Crystal record: TaNbW2C2N2 (Pm)

TaNbW2C2N2 was modelled from TaWCN (Pmm2; itself made from WN by substitution) by making a 2 + 2 superlattice of Ta and Nb (010) planes (on the ordered crystal's own axes).

The geometry is from r2SCAN (VASP, 520 eV cutoff) under symmetry constraints. Values from the machine-learned potential PET-OMAD-S follow a separate relaxation.

Computing times, on virtual CPUs of a shared server
Method | k-points | One run
r2SCAN (VASP) | 10×5×3 | not given
r2SCAN (GPAW) | 10×5×3 | 9.7 min on 8 CPUs
PET-OMAD-S | n/a | under 1 s on 1 CPU
One run is the wall time to compute the 16-atom cell from scratch, at fixed geometry with those k-points, plus any analysis of its bands, orbitals and charges, which differs between methods.

The density of states is a broadened average over interpolated bands, and can be 20% or more from the value at the Fermi level itself. The formation energy's elemental references include diamond-cubic C.

The crystal is monoclinic (Pm). Its primitive cell in POSCAR format:
TaNbW2C2N2
1.0
-2.8588 0 0
0 -0.0002 -5.8724
0 -10.1612 -0.0003
C N Nb Ta W
4 4 2 2 4
Direct
0 0.9999 0.079
0 0.5 0.0804
0 0.75 0.8315
0 0.2501 0.832
0 0.7473 0.3346
0 0.2526 0.3372
0 0.0029 0.586
0 0.4972 0.5861
0.5 0.9995 0.2493
0.5 0.7498 0.5016
0.5 0.5003 0.2494
0.5 0.2503 0.5022
0.5 0.7502 0.9976
0.5 0.2498 0.9979
0.5 0.0004 0.7509
0.5 0.4997 0.7509

Property | r2SCAN | PET-OMAD-S
Formation energy (eV/atom) | −0.761 | −0.752
Volume per atom (Å³) | 10.66 | 10.50
Bulk modulus (GPa) | n/a | 337
Density of states within 0.4 eV of E_F (states/eV per atom) | 0.11 | n/a

It has no band gap in r2SCAN, and the states at the Fermi level are mainly W d, Nb d and Ta d.

At 0 K, PET-OMAD-S finds no imaginary vibration in a supercell of 32 atoms.